Relaxed structures: Li2NiO2

Films of Li2NiO2 with (0001) faces were cut to different thicknesses. Each has the bulk's composition, and bare surfaces. The in-plane lattice was held at the bulk's, and all atoms relaxed.

Li2NiO2 (P-3m1), spin-polarized, relaxed in HSE06 (VASP):
{"group": "P-3m1", "cell": {"a": 3.087, "c": 5.024}, "sites": [["Li", "2d", "1/3", "2/3", 0.3581], ["Ni", "1a", 0, 0, 0], ["O", "2d", "1/3", "2/3", 0.7661]]}

Li2NiO2 (P-3m1), spin-polarized, relaxed in PBEsol (Quantum ESPRESSO):
{"group": "P-3m1", "cell": {"a": 3.102, "c": 4.93}, "sites": [["Li", "2d", "1/3", "2/3", 0.3513], ["Ni", "1a", 0, 0, 0], ["O", "2d", "1/3", "2/3", 0.7692]]}

Li2NiO2 (P-3m1), spin-polarized, relaxed in N12 (VASP):
{"group": "P-3m1", "cell": {"a": 3.091, "c": 4.944}, "sites": [["Li", "2d", "1/3", "2/3", 0.351], ["Ni", "1a", 0, 0, 0], ["O", "2d", "1/3", "2/3", 0.7676]]}

Li2NiO2 (P-3m1), spin-polarized, relaxed in PBEsol+U (SIESTA):
{"group": "P-3m1", "cell": {"a": 3.096, "c": 5.053}, "sites": [["Li", "2d", "1/3", "2/3", 0.356], ["Ni", "1a", 0, 0, 0], ["O", "2d", "1/3", "2/3", 0.7686]]}

The (0001) surface of Li2NiO2 (P-3m1), 4.9 Å film, spin-polarized, relaxed in HSE06 (VASP):
5
Lattice="3.0872 0 0 -1.5436 2.6736 0 0 0 16.4664" pbc="T T F"
Li 1.544 0.891 6.458
O 0 1.782 7.053
Ni 0 0 8.233
O 1.544 0.891 9.414
Li 0 1.782 10.008

The (0001) surface of Li2NiO2 (P-3m1), 4.9 Å film, spin-polarized, relaxed in PBEsol (Quantum ESPRESSO):
5
Lattice="3.1023 0 0 -1.5512 2.6867 0 0 0 16.4664" pbc="T T F"
Li 1.551 0.896 6.515
O 0 1.791 7.09
Ni 0 0 8.233
O 1.551 0.896 9.376
Li 0 1.791 9.952

The (0001) surface of Li2NiO2 (P-3m1), 4.9 Å film, spin-polarized, relaxed in r2SCAN (VASP):
5
Lattice="3.0947 0 0 -1.5474 2.6801 0 0 0 16.4664" pbc="T T F"
Li 1.547 0.893 6.46
O 0 1.787 7.06
Ni 0 0 8.233
O 1.547 0.893 9.406
Li 0 1.787 10.006

The (0001) surface of Li2NiO2 (P-3m1), 4.9 Å film, spin-polarized, relaxed in PBEsol+U (SIESTA):
5
Lattice="3.0963 0 0 -1.5481 2.6814 0 0 0 16.4664" pbc="T T F"
Li 1.548 0.894 6.42
O 0 1.788 7.06
Ni 0 0 8.233
O 1.548 0.894 9.407
Li 0 1.788 10.046

The (0001) surface of Li2NiO2 (P-3m1), 9.9 Å film, spin-polarized, relaxed in HSE06 (VASP):
10
Lattice="3.0872 0 0 -1.5436 2.6736 0 0 0 21.3989" pbc="T T F"
Li 1.544 0.891 6.41
O 0 1.782 7.007
Ni 0 0 8.186
O 1.544 0.891 9.363
Li 0 1.782 9.986
Li 1.544 0.891 11.413
O 0 1.782 12.036
Ni 0 0 13.213
O 1.544 0.891 14.392
Li 0 1.782 14.989

The (0001) surface of Li2NiO2 (P-3m1), 9.9 Å film, spin-polarized, relaxed in PBEsol (Quantum ESPRESSO):
10
Lattice="3.1023 0 0 -1.5512 2.6867 0 0 0 21.3989" pbc="T T F"
Li 1.551 0.896 6.515
O 0 1.791 7.093
Ni 0 0 8.234
O 1.551 0.896 9.373
Li 0 1.791 9.965
Li 1.551 0.896 11.434
O 0 1.791 12.026
Ni 0 0 13.165
O 1.551 0.896 14.306
Li 0 1.791 14.884

The (0001) surface of Li2NiO2 (P-3m1), 9.9 Å film, spin-polarized, relaxed in r2SCAN (VASP):
10
Lattice="3.0947 0 0 -1.5474 2.6801 0 0 0 21.3989" pbc="T T F"
Li 1.547 0.893 6.436
O 0 1.787 7.033
Ni 0 0 8.203
O 1.547 0.893 9.372
Li 0 1.787 9.987
Li 1.547 0.893 11.411
O 0 1.787 12.027
Ni 0 0 13.196
O 1.547 0.893 14.365
Li 0 1.787 14.962

The (0001) surface of Li2NiO2 (P-3m1), 9.9 Å film, spin-polarized, relaxed in PBEsol+U (SIESTA):
10
Lattice="3.0963 0 0 -1.5481 2.6814 0 0 0 21.3989" pbc="T T F"
Li 1.548 0.894 6.36
O 0 1.788 6.998
Ni 0 0 8.171
O 1.548 0.894 9.341
Li 0 1.788 9.971
Li 1.548 0.894 11.428
O 0 1.788 12.058
Ni 0 0 13.228
O 1.548 0.894 14.4
Li 0 1.788 15.039

The (0001) surface of Li2NiO2 (P-3m1), 14.8 Å film, spin-polarized, relaxed in HSE06 (VASP):
15
Lattice="3.0872 0 0 -1.5436 2.6736 0 0 0 26.3314" pbc="T T F"
Li 1.544 0.891 6.357
O 0 1.782 6.953
Ni 0 0 8.133
O 1.544 0.891 9.309
Li 0 1.782 9.931
Li 1.544 0.891 11.363
O 0 1.782 11.989
Ni 0 0 13.166
O 1.544 0.891 14.343
Li 0 1.782 14.968
Li 1.544 0.891 16.4
O 0 1.782 17.023
Ni 0 0 18.199
O 1.544 0.891 19.378
Li 0 1.782 19.974

The (0001) surface of Li2NiO2 (P-3m1), 14.8 Å film, spin-polarized, relaxed in PBEsol (Quantum ESPRESSO):
15
Lattice="3.1023 0 0 -1.5512 2.6867 0 0 0 26.3314" pbc="T T F"
Li 1.551 0.896 6.507
O 0 1.791 7.085
Ni 0 0 8.226
O 1.551 0.896 9.367
Li 0 1.791 9.96
Li 1.551 0.896 11.432
O 0 1.791 12.026
Ni 0 0 13.166
O 1.551 0.896 14.305
Li 0 1.791 14.9
Li 1.551 0.896 16.371
O 0 1.791 16.964
Ni 0 0 18.105
O 1.551 0.896 19.246
Li 0 1.791 19.824

The (0001) surface of Li2NiO2 (P-3m1), 14.8 Å film, spin-polarized, relaxed in r2SCAN (VASP):
15
Lattice="3.0947 0 0 -1.5474 2.6801 0 0 0 26.3314" pbc="T T F"
Li 1.547 0.893 6.411
O 0 1.787 7.006
Ni 0 0 8.177
O 1.547 0.893 9.344
Li 0 1.787 9.958
Li 1.547 0.893 11.385
O 0 1.787 11.999
Ni 0 0 13.166
O 1.547 0.893 14.333
Li 0 1.787 14.946
Li 1.547 0.893 16.373
O 0 1.787 16.987
Ni 0 0 18.155
O 1.547 0.893 19.325
Li 0 1.787 19.921

The (0001) surface of Li2NiO2 (P-3m1), 14.8 Å film, spin-polarized, relaxed in PBEsol+U (SIESTA):
15
Lattice="3.0963 0 0 -1.5481 2.6814 0 0 0 26.3314" pbc="T T F"
Li 1.548 0.894 6.3
O 0 1.788 6.937
Ni 0 0 8.108
O 1.548 0.894 9.276
Li 0 1.788 9.905
Li 1.548 0.894 11.363
O 0 1.788 11.996
Ni 0 0 13.166
O 1.548 0.894 14.336
Li 0 1.788 14.968
Li 1.548 0.894 16.427
O 0 1.788 17.055
Ni 0 0 18.224
O 1.548 0.894 19.395
Li 0 1.788 20.031
